MgPb4Te3SSe (Cm)

MgPb4Te3SSe was derived from MgPb4S4Se (C2/m; itself made from PbS by substitution) by replacing 75% of the S by Te in an ordered pattern.

Method
Our DFT code relaxed the cell in HSE06, with our DFT code's soft PAW datasets, plane waves to 420 eV, Gaussian smearing of 0.02 eV, and energies, forces and stresses corrected to twice the k-points along each axis by r2SCAN's change. A copy was also relaxed with r2SCAN (our DFT code).

Computing times, on virtual CPUs of a shared Intel Xeon server
Method | k-points | One run
HSE06 (our DFT code) | 3×3×3 | 2 min on 2 CPUs
r2SCAN (our DFT code) | 7×7×7 | 3.6 min on 4 CPUs
TM (VASP) | 7×7×7 | not given
LC-ωPBE+SOC (our DFT code) | 4×4×4 | 8.8 min on 16 CPUs
One run is the wall time to compute the 10-atom cell from scratch, at fixed geometry with those k-points, plus any analysis of its bands, orbitals and charges, which differs between methods. Semilocal runs correct the energies, forces and stresses of HSE06 (our DFT code) and LC-ωPBE+SOC (our DFT code) for a coarse k-mesh, and a single run's time leaves them out.

Spin-orbit coupling is left out of the properties listed below, though the crystal holds Pb and Te. The formation energy's elemental references include the S8 molecule. The HSE06 k-mesh is coarse, which can put its gap about 0.1 eV off.

Structure
data_MgPb4Te3SSe
_symmetry_space_group_name_H-M 'Cm'
_symmetry_Int_Tables_number 8
_cell_length_a 14.713
_cell_length_b 4.375
_cell_length_c 10.902
_cell_angle_alpha 90
_cell_angle_beta 120.4
_cell_angle_gamma 90
loop_
_atom_site_label
_atom_site_fract_x
_atom_site_fract_y
_atom_site_fract_z
Mg1 0.0204 0 0.4853
Te1 0.4082 0 0.5895
S1 0.5876 0 0.4171
Te2 0.1899 0 0.7916
Te3 0.8074 0 0.2249
Se1 0.9932 0 0.0009
Pb1 0.1909 0 0.3009
Pb2 0.7988 0 0.6846
Pb3 0.4081 0 0.1022
Pb4 0.5955 0 0.903

Stability
At 0 K, HSE06 finds no imaginary vibration at the zone centre. Its HSE06 energy of mixing from MgPb4S4Se and MgPb4Te4Se in the C2/m structure is +21 meV/atom.

Properties
Band gap (eV): HSE06 gives 1.03, r2SCAN gives 0.92
Formation energy (eV/atom): HSE06 gives −0.603, r2SCAN gives −0.661
Volume per atom (Å³): HSE06 gives 30.26, r2SCAN gives 30.45
Harmonic-mean electron mass (m_e): r2SCAN gives 0.230

In HSE06 the gap is indirect. LC-ωPBE typically makes a semiconductor's gap 4.5 eV too wide. The hybrid LC-ωPBE+SOC in our DFT code disagrees on the band gap, giving 4.16 eV. PBEsol in our DFT code disagrees on the band gap, giving 0.48 eV.